Mg3PtAg2 (P4/mmm)

Mg3PtAg2 was derived from Mg3AuAg2 (P4/mmm) by replacing Au by Pt.

How was it computed?
VASP relaxed the cell in r2SCAN, with PBE PAW potentials (Mg, Ag, Pt), a 520 eV cutoff, Gaussian smearing of 0.1 eV. A copy was also relaxed with PBEsol (VASP) and the machine-learned potential SevenNet-0.

Computing times, on virtual CPUs of a shared AMD EPYC server
Method | k-points | One run
r2SCAN (VASP) | 11×11×4 | not given
PBEsol (VASP) | 11×11×4 | not given
SCAN (GPAW) | 11×11×4 | 2.4 min on 8 CPUs
HSE06 (VASP) | 10×10×4 | not given
SevenNet-0 | n/a | under 1 s on 1 CPU
One run is the wall time to compute the 6-atom cell from scratch, at fixed geometry with those k-points, plus any analysis of its bands, orbitals and charges, which differs between methods. HSE06 (VASP) takes its exact exchange from every second k-point along each axis.

Optical values are for the mean permittivity over polarisations, from direct transitions, broadened by 0.1 eV or more, and lack excitons, local fields and phonons. They have a k-mesh of their own (26×26×10), which can leave them a few per cent off. Free electrons have Gaussian fillings of 0.2 eV here, and an assumed damping of 0.1 eV. In tests on known metals, the reflectance of orange or red light was typically 5 points off, but up to 30 in coloured ones such as copper and gold. In tests on known crystals, the index and extinction at 193 nm were typically 0.1 off, and at times 0.6. The density of states is a broadened average over interpolated bands, and can be 20% or more from the value at the Fermi level itself.

What does the calculation predict?
Formation energy (eV/atom): r2SCAN gives −0.452, PBEsol gives −0.438, SevenNet-0 gives −0.451
Volume per atom (Å³): r2SCAN gives 17.10, PBEsol gives 16.89, SevenNet-0 gives 17.89
Reflectance at 589 nm (%): r2SCAN gives 73.4, PBEsol gives 72.2
Refractive index at 589 nm: r2SCAN gives 1.33, PBEsol gives 1.52
Extinction coefficient at 193 nm: r2SCAN gives 1.39, PBEsol gives 1.29
Bulk modulus (GPa): SevenNet-0 gives 74
Density of states at E_F (states/eV per atom): r2SCAN gives 0.31, PBEsol gives 0.32
Highest phonon at Γ (cm⁻¹): PBEsol gives 302, SevenNet-0 gives 281

It has no band gap in r2SCAN. It has none in HSE06 either. The force field EAM has no result, as it relaxes the crystal to another structure.

What is known of its stability?
At 0 K, PBEsol finds no imaginary vibration at the zone centre, though SevenNet-0 finds a vibration that is very soft or unstable.

Where are the atoms?
The crystal is tetragonal (P4/mmm). Its primitive cell in extended XYZ format, in Å:
6
Lattice="3.2162 0 0 0 3.2162 0 0 0 9.9204" pbc="T T T"
Mg 0 0 0
Mg 0 0 3.462
Mg 0 0 6.458
Ag 1.608 1.608 1.728
Ag 1.608 1.608 8.192
Pt 1.608 1.608 4.96